Relaxed structures: C6H4BrNO

Hydrostatic pressure was applied to C6H4BrNO. The atoms and the lattice relaxed at each pressure.

C6H4BrNO (P21), relaxed in HSE06+D3 (VASP):
{"group": "P2_1", "cell": {"a": 7.327, "b": 4.064, "c": 11.485, "beta": 105.17}, "sites": [["Br", "2a", 0.1164, 0.0847, 0.9037], ["C", "2a", 0.1698, 0.4158, 0.6987], ["C", "2a", 0.262, 0.266, 0.8066], ["C", "2a", 0.278, 0.5574, 0.6298], ["C", "2a", 0.4349, 0.8895, 0.2231], ["C", "2a", 0.4585, 0.2491, 0.8464], ["C", "2a", 0.4743, 0.5449, 0.6691], ["H", "2a", 0.0173, 0.4282, 0.6711], ["H", "2a", 0.213, 0.6802, 0.5456], ["H", "2a", 0.2819, 0.8823, 0.1949], ["H", "2a", 0.474, 0.6279, 0.0695], ["N", "2a", 0.429, 0.2091, 0.406], ["O", "2a", 0.2569, 0.2017, 0.3724]]}

C6H4BrNO (P21), relaxed in r2SCAN+D4 (our DFT code):
{"group": "P2_1", "cell": {"a": 7.39, "b": 3.854, "c": 11.401, "beta": 105.48}, "sites": [["Br", "2a", 0.1208, 0.1066, 0.9098], ["C", "2a", 0.1676, 0.4243, 0.6955], ["C", "2a", 0.2623, 0.2792, 0.8063], ["C", "2a", 0.2719, 0.5534, 0.6207], ["C", "2a", 0.4391, 0.8868, 0.2302], ["C", "2a", 0.4577, 0.2581, 0.8447], ["C", "2a", 0.4676, 0.5339, 0.6579], ["H", "2a", 0.0162, 0.4409, 0.6697], ["H", "2a", 0.2046, 0.6723, 0.5343], ["H", "2a", 0.2873, 0.8756, 0.2037], ["H", "2a", 0.473, 0.6421, 0.0685], ["N", "2a", 0.4369, 0.1797, 0.4227], ["O", "2a", 0.2658, 0.1839, 0.3878]]}

C6H4BrNO (P21), at 2 GPa, relaxed in HSE06+D3 (VASP):
{"group": "P2_1", "cell": {"a": 6.507, "b": 3.843, "c": 11.629, "beta": 105.73}, "sites": [["Br", "2a", 0.0905, 0.0096, 0.9044], ["C", "2a", 0.1223, 0.3369, 0.6928], ["C", "2a", 0.2301, 0.5125, 0.6233], ["C", "2a", 0.2365, 0.2252, 0.8051], ["C", "2a", 0.4384, 0.9511, 0.221], ["C", "2a", 0.4483, 0.5689, 0.6664], ["C", "2a", 0.4555, 0.2764, 0.8489], ["H", "2a", 0.0472, 0.7908, 0.3383], ["H", "2a", 0.148, 0.6079, 0.5356], ["H", "2a", 0.269, 0.0015, 0.1896], ["H", "2a", 0.4599, 0.6832, 0.0634], ["N", "2a", 0.4566, 0.2633, 0.4087], ["O", "2a", 0.2649, 0.3094, 0.37]]}

C6H4BrNO (P21), at 2 GPa, relaxed in r2SCAN+D3(BJ) (our DFT code):
{"group": "P2_1", "cell": {"a": 6.676, "b": 3.69, "c": 11.352, "beta": 106.38}, "sites": [["Br", "2a", 0.0977, 0.0139, 0.9053], ["C", "2a", 0.132, 0.3578, 0.6894], ["C", "2a", 0.2386, 0.533, 0.6177], ["C", "2a", 0.2446, 0.2271, 0.8032], ["C", "2a", 0.4336, 0.9306, 0.2251], ["C", "2a", 0.4552, 0.5664, 0.6602], ["C", "2a", 0.4608, 0.2587, 0.8472], ["H", "2a", 0.0355, 0.8309, 0.3401], ["H", "2a", 0.1571, 0.6465, 0.5297], ["H", "2a", 0.266, 0.9642, 0.1944], ["H", "2a", 0.4563, 0.6517, 0.0638], ["N", "2a", 0.4463, 0.2571, 0.4161], ["O", "2a", 0.2581, 0.2988, 0.3744]]}

C6H4BrNO (P21), at 2 GPa, relaxed in r2SCAN+D4 (our DFT code):
{"group": "P2_1", "cell": {"a": 6.678, "b": 3.701, "c": 11.364, "beta": 106.27}, "sites": [["Br", "2a", 0.0975, 0.0148, 0.9053], ["C", "2a", 0.1319, 0.3571, 0.6896], ["C", "2a", 0.2385, 0.5318, 0.618], ["C", "2a", 0.2442, 0.2277, 0.8033], ["C", "2a", 0.4344, 0.9314, 0.2251], ["C", "2a", 0.4547, 0.566, 0.6604], ["C", "2a", 0.46, 0.2601, 0.8471], ["H", "2a", 0.0354, 0.8293, 0.3399], ["H", "2a", 0.1572, 0.6442, 0.53], ["H", "2a", 0.2671, 0.9655, 0.1945], ["H", "2a", 0.4574, 0.6542, 0.0639], ["N", "2a", 0.4468, 0.2564, 0.4159], ["O", "2a", 0.2589, 0.2983, 0.3744]]}

C6H4BrNO (P21), at 4 GPa, relaxed in HSE06+D3 (VASP):
{"group": "P2_1", "cell": {"a": 6.539, "b": 3.663, "c": 11.268, "beta": 106.43}, "sites": [["Br", "2a", 0.1842, 0.9935, 0.0941], ["C", "2a", 0.214, 0.93, 0.6644], ["C", "2a", 0.215, 0.063, 0.7802], ["C", "2a", 0.3891, 0.9724, 0.6192], ["C", "2a", 0.3928, 0.2408, 0.8512], ["C", "2a", 0.4321, 0.6504, 0.3101], ["C", "2a", 0.4321, 0.778, 0.1947], ["H", "2a", 0.0765, 0.0227, 0.8128], ["H", "2a", 0.2926, 0.6845, 0.3418], ["H", "2a", 0.3827, 0.864, 0.5293], ["H", "2a", 0.3969, 0.3473, 0.9412], ["N", "2a", 0.0419, 0.7294, 0.589], ["O", "2a", 0.1082, 0.1873, 0.3684]]}

C6H4BrNO (P21), at 4 GPa, relaxed in rVV10 (our DFT code):
{"group": "P2_1", "cell": {"a": 6.727, "b": 3.563, "c": 11.058, "beta": 107.36}, "sites": [["Br", "2a", 0.187, 0.9924, 0.0929], ["C", "2a", 0.2031, 0.9308, 0.6587], ["C", "2a", 0.2092, 0.0795, 0.7775], ["C", "2a", 0.3769, 0.9524, 0.6136], ["C", "2a", 0.3887, 0.2539, 0.851], ["C", "2a", 0.4401, 0.7753, 0.1958], ["C", "2a", 0.4441, 0.6322, 0.3135], ["H", "2a", 0.0721, 0.0563, 0.8098], ["H", "2a", 0.3058, 0.6496, 0.3443], ["H", "2a", 0.3713, 0.8245, 0.5238], ["H", "2a", 0.3955, 0.3714, 0.9429], ["N", "2a", 0.0248, 0.7432, 0.5813], ["O", "2a", 0.1212, 0.2018, 0.3731]]}

C6H4BrNO (P21), at 4 GPa, relaxed in r2SCAN+D3(BJ) (our DFT code):
{"group": "P2_1", "cell": {"a": 6.645, "b": 3.559, "c": 11.098, "beta": 107.25}, "sites": [["Br", "2a", 0.1889, 0.9929, 0.0931], ["C", "2a", 0.2047, 0.9313, 0.6587], ["C", "2a", 0.2083, 0.0756, 0.7763], ["C", "2a", 0.3799, 0.9578, 0.6147], ["C", "2a", 0.3872, 0.2516, 0.8498], ["C", "2a", 0.4398, 0.7774, 0.1959], ["C", "2a", 0.4413, 0.6376, 0.3124], ["H", "2a", 0.0703, 0.0462, 0.8079], ["H", "2a", 0.3017, 0.6593, 0.3422], ["H", "2a", 0.3748, 0.8338, 0.5254], ["H", "2a", 0.3931, 0.3664, 0.9409], ["N", "2a", 0.0279, 0.7382, 0.5818], ["O", "2a", 0.1178, 0.1953, 0.3736]]}

C6H4BrNO (P21), at 4 GPa, relaxed in r2SCAN+D4 (our DFT code):
{"group": "P2_1", "cell": {"a": 6.645, "b": 3.568, "c": 11.119, "beta": 107.33}, "sites": [["Br", "2a", 0.1885, 0.9926, 0.093], ["C", "2a", 0.2053, 0.9313, 0.659], ["C", "2a", 0.2091, 0.0746, 0.7763], ["C", "2a", 0.3803, 0.9587, 0.615], ["C", "2a", 0.3879, 0.2504, 0.8498], ["C", "2a", 0.4394, 0.7772, 0.196], ["C", "2a", 0.441, 0.6385, 0.3122], ["H", "2a", 0.0713, 0.0444, 0.8079], ["H", "2a", 0.3017, 0.6611, 0.3421], ["H", "2a", 0.3748, 0.8357, 0.5257], ["H", "2a", 0.394, 0.3643, 0.9408], ["N", "2a", 0.0285, 0.7385, 0.5821], ["O", "2a", 0.1172, 0.1959, 0.3734]]}

C6H4BrNO (P21), at 8 GPa, relaxed in HSE06+D3 (VASP):
{"group": "P2_1", "cell": {"a": 6.525, "b": 3.466, "c": 10.799, "beta": 106.31}, "sites": [["Br", "2a", 0.1817, 0.0036, 0.0915], ["C", "2a", 0.2098, 0.9261, 0.6619], ["C", "2a", 0.212, 0.0764, 0.7813], ["C", "2a", 0.3859, 0.9546, 0.6148], ["C", "2a", 0.3916, 0.2597, 0.8544], ["C", "2a", 0.4331, 0.7847, 0.1936], ["C", "2a", 0.4343, 0.64, 0.3126], ["H", "2a", 0.0722, 0.0453, 0.8149], ["H", "2a", 0.2931, 0.6631, 0.3445], ["H", "2a", 0.3802, 0.8281, 0.5232], ["H", "2a", 0.3965, 0.3799, 0.9472], ["N", "2a", 0.0349, 0.7189, 0.5861], ["O", "2a", 0.1143, 0.183, 0.3678]]}

C6H4BrNO (P21), at 8 GPa, relaxed in rVV10 (our DFT code):
{"group": "P2_1", "cell": {"a": 6.645, "b": 3.414, "c": 10.728, "beta": 106.8}, "sites": [["Br", "2a", 0.1831, 0.0047, 0.0913], ["C", "2a", 0.2031, 0.926, 0.6577], ["C", "2a", 0.2077, 0.0828, 0.7793], ["C", "2a", 0.379, 0.9435, 0.6111], ["C", "2a", 0.3882, 0.2643, 0.8542], ["C", "2a", 0.4387, 0.7831, 0.1943], ["C", "2a", 0.4418, 0.6311, 0.3145], ["H", "2a", 0.0684, 0.0611, 0.8121], ["H", "2a", 0.3009, 0.646, 0.3453], ["H", "2a", 0.3757, 0.8039, 0.5204], ["H", "2a", 0.394, 0.3902, 0.948], ["N", "2a", 0.0226, 0.7358, 0.5794], ["O", "2a", 0.1242, 0.1908, 0.3724]]}

C6H4BrNO (P21), at 8 GPa, relaxed in r2SCAN+D3(BJ) (our DFT code):
{"group": "P2_1", "cell": {"a": 6.612, "b": 3.391, "c": 10.705, "beta": 106.83}, "sites": [["Br", "2a", 0.1855, 0.0006, 0.0911], ["C", "2a", 0.2037, 0.9281, 0.6572], ["C", "2a", 0.2073, 0.0832, 0.7783], ["C", "2a", 0.3798, 0.9461, 0.6113], ["C", "2a", 0.3876, 0.2643, 0.8537], ["C", "2a", 0.4389, 0.7825, 0.1941], ["C", "2a", 0.4409, 0.6314, 0.314], ["H", "2a", 0.068, 0.0594, 0.8107], ["H", "2a", 0.2997, 0.6463, 0.3439], ["H", "2a", 0.376, 0.8081, 0.5206], ["H", "2a", 0.3934, 0.3891, 0.9472], ["N", "2a", 0.0242, 0.7342, 0.5792], ["O", "2a", 0.1209, 0.1901, 0.3732]]}

C6H4BrNO (P21), at 8 GPa, relaxed in r2SCAN+D4 (our DFT code):
{"group": "P2_1", "cell": {"a": 6.597, "b": 3.399, "c": 10.725, "beta": 106.84}, "sites": [["Br", "2a", 0.1852, 0.0018, 0.0909], ["C", "2a", 0.2041, 0.9281, 0.6572], ["C", "2a", 0.2073, 0.082, 0.778], ["C", "2a", 0.3807, 0.9467, 0.6116], ["C", "2a", 0.3874, 0.2637, 0.8533], ["C", "2a", 0.4387, 0.7835, 0.1942], ["C", "2a", 0.4399, 0.6325, 0.3136], ["H", "2a", 0.0676, 0.0571, 0.8103], ["H", "2a", 0.2982, 0.6481, 0.3433], ["H", "2a", 0.3774, 0.8096, 0.521], ["H", "2a", 0.3929, 0.3886, 0.9466], ["N", "2a", 0.0245, 0.7338, 0.5792], ["O", "2a", 0.1207, 0.1878, 0.3733]]}
